Relaxed structures: BaAg2VS4

In BaAg2VS4, a fraction x of the S atoms was replaced by Se. Every composition used one cell of 8 atoms with 4 of these sites, and the atoms and the lattice relaxed.

BaAg2VS4 (I222), spin-polarized, relaxed in PBEsol (GPAW):
{"group": "I222", "cell": {"a": 6.445, "b": 7.007, "c": 7.962}, "sites": [["Ag", "4i", 0, 0, 0.3152], ["Ba", "2b", 0, 0.5, 0.5], ["S", "8k", 0.1856, 0.3084, 0.8375], ["V", "2d", 0, 0.5, 0]]}
